Relaxed structures: TlCoBiCl6

In TlCoBiCl6, one Cl atom in 18 was replaced by O, S or Br. All runs used one cell of 27 atoms, in which the atoms and the lattice relaxed.

O substituting for Cl in TlCoBiCl6 (P312), 1 in 18, spin-polarized, relaxed in HSE06:
27
Lattice="3.3814 5.6924 -7.0937 3.4841 -5.7315 -7.0785 -6.7666 0.0683 -7.0349" pbc="T T T"
Cl -1.903 -3.703 -16.287
Cl 1.402 1.9 -16.295
Cl 1.093 -1.99 -16.248
Cl -2.125 3.602 -16.207
Cl 4.489 0.249 -16.063
Tl -0.095 0.048 -14.052
Cl -1.192 -2.601 -12.29
Cl -4.133 0.207 -12.153
Cl -1.464 2.422 -12.173
Cl 2.494 0.135 -12.104
Cl 2.246 3.609 -11.991
Co -0.031 -4.094 -10.715
Bi 3.383 -1.987 -10.692
Co -3.392 2.055 -10.659
Bi -3.348 -1.885 -10.631
Co 3.366 1.916 -10.599
Bi 0.019 3.997 -10.459
Cl 0.901 -2.165 -9.491
Cl -2.371 0.292 -9.253
Cl 4.317 0.082 -9.222
Cl 1.498 1.993 -9.083
Tl 0.099 -0.071 -7.14
Tl -5.928 0.17 -6.397
Cl 1.957 -3.645 -5.057
Cl -1.482 1.889 -5.069
Cl 2.114 3.554 -5.101
O -4.014 0.159 -4.392

O substituting for Cl in TlCoBiCl6 (P312), 1 in 18, spin-polarized, relaxed in PBEsol:
27
Lattice="3.3694 5.6022 -6.7216 3.4446 -5.6362 -6.7159 -6.658 0.046 -6.6433" pbc="T T T"
Cl 1.022 -1.953 -15.391
Cl 1.46 1.831 -15.322
Cl -2.152 3.537 -15.299
Cl 4.534 0.283 -15.155
Tl -0.076 0.016 -13.204
Cl -1.227 -2.586 -11.705
Cl 1.946 -3.713 -11.59
Cl -3.939 0.199 -11.614
Cl -1.438 2.42 -11.6
Cl 2.583 0.148 -11.521
Cl 2.227 3.485 -11.408
Co -0.013 -4 -10.118
Bi 3.364 -1.983 -10.073
Co -3.29 2.003 -10.132
Bi -3.268 -1.879 -10.024
Co 3.346 1.885 -10.039
Bi 0.035 3.947 -9.864
Cl 0.866 -2.045 -8.953
Cl -2.199 0.343 -8.789
Cl 4.368 0.125 -8.702
Cl -5.225 1.831 -8.71
Cl 1.556 1.879 -8.586
Tl 0.113 -0.065 -6.668
Tl -5.883 0.103 -5.982
Cl 2.087 3.435 -4.913
Cl 1.9 -3.575 -4.843
O -3.959 0.133 -4.21

O substituting for Cl in TlCoBiCl6 (P312), 1 in 18, spin-polarized, relaxed in r2SCAN:
27
Lattice="3.4312 5.64 -6.8083 3.4943 -5.6891 -6.8217 -6.7165 0.0275 -6.7127" pbc="T T T"
Cl 1.057 -1.959 -15.553
Cl 1.503 1.818 -15.515
Cl -2.092 3.56 -15.492
Cl 4.676 0.26 -15.322
Tl -0.113 0.027 -13.328
Cl -1.22 -2.662 -11.852
Cl -3.874 0.173 -11.782
Cl 2.618 0.112 -11.741
Cl -1.398 2.515 -11.709
Cl 2.198 3.534 -11.526
O -0.476 -5.57 -10.974
Bi 3.423 -2.005 -10.286
Co 0.02 -4.063 -10.242
Bi -3.28 -1.913 -10.151
Co 3.428 1.887 -10.206
Co -3.303 2.01 -10.232
Bi 0.07 3.939 -9.887
Cl 0.887 -2.094 -9.128
Cl 4.489 0.092 -8.914
Cl -2.209 0.302 -8.861
Cl -5.296 1.838 -8.832
Cl 1.593 1.828 -8.687
Tl 0.168 -0.145 -6.742
Tl -5.939 0.073 -6.085
Cl 1.914 -3.521 -4.975
Cl 2.078 3.462 -5.019
Cl -1.49 1.887 -4.936

S substituting for Cl in TlCoBiCl6 (P312), 1 in 18, spin-polarized, relaxed in HSE06:
27
Lattice="3.355 5.8274 -7.1732 3.4355 -5.8355 -7.1394 -6.8235 0.0658 -7.1741" pbc="T T T"
Cl -2.031 -3.669 -16.481
Cl 1.005 -2.059 -16.512
Cl -2.276 3.633 -16.42
Cl 4.264 0.192 -16.321
Tl -0.059 0.076 -14.292
Cl 1.983 -3.841 -12.214
Cl -1.095 -2.184 -12.174
Cl -4.281 0.206 -12.223
Cl 2.502 0.184 -12.233
Cl -1.431 2.156 -12.198
Cl 2.226 3.659 -12.143
Bi 3.39 -1.956 -10.802
Co -3.454 2.032 -10.783
Co -0.019 -3.941 -10.736
Bi -3.383 -1.872 -10.732
Co 3.381 1.944 -10.727
Bi -0.029 3.908 -10.666
Cl 4.352 0.111 -9.356
Cl -2.017 -3.728 -9.266
Cl 1.127 -2.234 -9.332
Cl -2.539 0.282 -9.275
Cl 1.47 1.979 -9.229
Tl 0.069 -0.031 -7.204
Cl 2.003 -3.677 -5.057
Cl 2.219 3.551 -5.137
S -4.363 0.191 -4.907
Tl -0.009 0.005 -0.046

S substituting for Cl in TlCoBiCl6 (P312), 1 in 18, spin-polarized, relaxed in PBEsol:
27
Lattice="3.37 5.726 -6.6112 3.419 -5.7467 -6.6051 -6.6852 0.0322 -6.5583" pbc="T T T"
Cl -2.117 0.221 -15.212
Cl 0.888 -2.033 -15.124
Cl 1.434 1.874 -14.984
Cl -2.275 3.617 -15.002
Tl -3.105 -5.617 -12.863
Tl -0.028 0 -12.929
Cl 2.028 -3.545 -11.544
Cl -1.187 -2.573 -11.361
Cl -3.853 0.137 -11.372
Cl 2.724 0.14 -11.437
Cl -1.403 2.352 -11.305
Cl 2.128 3.418 -11.21
Co -0.003 -3.915 -9.969
Bi 3.395 -1.959 -9.923
Co 3.405 1.869 -9.869
Co -3.335 1.975 -9.89
Bi -3.298 -1.909 -9.693
Bi 0.004 3.888 -9.647
Cl 0.832 -2.087 -8.818
Cl 1.136 -5.262 -8.584
Cl -5.335 1.817 -8.587
Cl -2.338 0.322 -8.427
Cl 1.589 1.724 -8.429
Tl 0.112 -0.086 -6.44
Cl 1.902 -3.469 -4.774
Cl 2.116 3.388 -4.845
S -4.019 0.181 -4.552

S substituting for Cl in TlCoBiCl6 (P312), 1 in 18, spin-polarized, relaxed in r2SCAN:
27
Lattice="3.3336 5.8375 -6.9395 3.3795 -5.8378 -6.9163 -6.7464 0.0402 -6.9454" pbc="T T T"
Tl -0.038 0.038 -20.783
Cl 4.234 0.232 -15.888
Cl -2.004 -3.681 -15.845
Cl -2.251 3.611 -15.835
Tl -0.03 0.055 -13.884
Cl 1.98 -3.79 -11.878
Cl -1.059 -2.211 -11.856
Cl -4.271 0.217 -11.836
Cl 2.447 0.205 -11.839
Cl -1.403 2.077 -11.82
Cl 2.266 3.625 -11.827
Co -0.119 -4.083 -10.584
Bi -3.353 -1.889 -10.389
Bi 3.316 -1.946 -10.394
Co -3.402 2.005 -10.388
Co 3.335 1.954 -10.368
Bi -0.031 3.94 -10.408
Cl -1.947 -3.75 -8.964
Cl 1.059 -2.254 -9.005
Cl -2.522 0.243 -8.904
Cl 4.215 0.173 -8.924
Cl 1.401 2.096 -8.909
Cl -2.318 3.664 -8.949
Tl 0.047 -0.024 -6.974
Cl 1.981 -3.731 -4.905
S -4.26 0.21 -4.925
Cl 2.26 3.571 -4.936

Br substituting for Cl in TlCoBiCl6 (P312), 1 in 18, spin-polarized, relaxed in HSE06:
27
Lattice="3.3463 5.9089 -7.1112 3.3374 -5.9186 -7.1241 -6.8238 -0.0126 -7.188" pbc="T T T"
Cl -2.145 -3.867 -16.422
Cl 4.055 0.142 -16.394
Cl -2.394 3.643 -16.395
Tl -0.037 -0.016 -14.294
Tl 6.531 -0.02 -14.301
Cl -1.153 -2.231 -12.154
Cl -4.38 0.147 -12.179
Cl -1.44 2.036 -12.162
Cl 1.95 -3.759 -12.14
Cl 2.442 0.152 -12.104
Cl 2.252 3.633 -12.109
Co -0.052 -3.905 -10.71
Bi -3.461 -1.965 -10.729
Bi 3.336 -1.959 -10.652
Co -3.47 1.938 -10.734
Bi -0.076 3.893 -10.737
Co 3.341 1.954 -10.649
Cl -2.067 -3.787 -9.275
Cl -2.556 0.149 -9.29
Cl -2.382 3.642 -9.31
Cl 1.05 -2.29 -9.199
Cl 4.255 0.159 -9.206
Cl 1.321 2.066 -9.236
Tl -0.074 0.003 -7.129
Br -4.256 0.133 -5.271
Cl 2.013 -3.838 -4.966
Cl 2.26 3.645 -4.989

Br substituting for Cl in TlCoBiCl6 (P312), 1 in 18, spin-polarized, relaxed in PBEsol:
27
Lattice="3.2962 5.8246 -6.7886 3.2875 -5.8357 -6.8022 -6.715 -0.0132 -6.8591" pbc="T T T"
Cl -2.075 -3.839 -15.633
Cl 3.985 0.175 -15.611
Cl -2.382 3.571 -15.606
Tl 6.435 -0.029 -13.656
Tl -0.023 -0.012 -13.65
Cl -4.326 0.189 -11.665
Cl 1.9 -3.732 -11.627
Cl -1.095 -2.218 -11.647
Cl 2.399 0.188 -11.591
Cl -1.452 1.978 -11.65
Cl 2.262 3.567 -11.594
Bi -0.073 3.836 -10.251
Co -0.047 -3.847 -10.231
Bi -3.407 -1.933 -10.246
Bi 3.289 -1.929 -10.164
Co -3.415 1.909 -10.247
Co 3.295 1.924 -10.164
Cl -2.005 -3.747 -8.817
Cl -2.511 0.184 -8.828
Cl 1.334 2.015 -8.779
Cl -2.374 3.568 -8.842
Cl 1.007 -2.285 -8.733
Cl 4.196 0.199 -8.742
Tl -0.076 -0.003 -6.805
Br -4.186 0.178 -5.084
Cl 1.955 -3.816 -4.777
Cl 2.266 3.582 -4.801

Br substituting for Cl in TlCoBiCl6 (P312), 1 in 18, spin-polarized, relaxed in r2SCAN:
27
Lattice="3.3168 5.8875 -6.9426 3.3052 -5.8965 -6.9559 -6.7844 -0.0146 -7.0291" pbc="T T T"
Cl -2.142 -3.876 -16.008
Cl 3.99 0.151 -15.988
Cl -2.404 3.624 -15.976
Tl -0.027 -0.017 -13.967
Tl 6.446 -0.024 -13.972
Cl 1.927 -3.753 -11.881
Cl -1.13 -2.219 -11.909
Cl -4.387 0.166 -11.938
Cl -1.451 2.003 -11.925
Cl 2.263 3.619 -11.851
Cl 2.404 0.168 -11.833
Co -0.066 -3.89 -10.472
Bi -3.451 -1.951 -10.493
Co -3.459 1.925 -10.498
Bi -0.089 3.878 -10.507
Bi 3.303 -1.948 -10.383
Co 3.312 1.946 -10.384
Cl -2.536 0.163 -9.059
Cl -2.391 3.617 -9.074
Cl -2.064 -3.776 -9.04
Cl 1.304 2.06 -8.987
Cl 1.011 -2.296 -8.939
Cl 4.22 0.178 -8.934
Tl -0.095 0.005 -6.964
Br -4.233 0.152 -5.213
Cl 1.996 -3.854 -4.864
Cl 2.261 3.632 -4.896
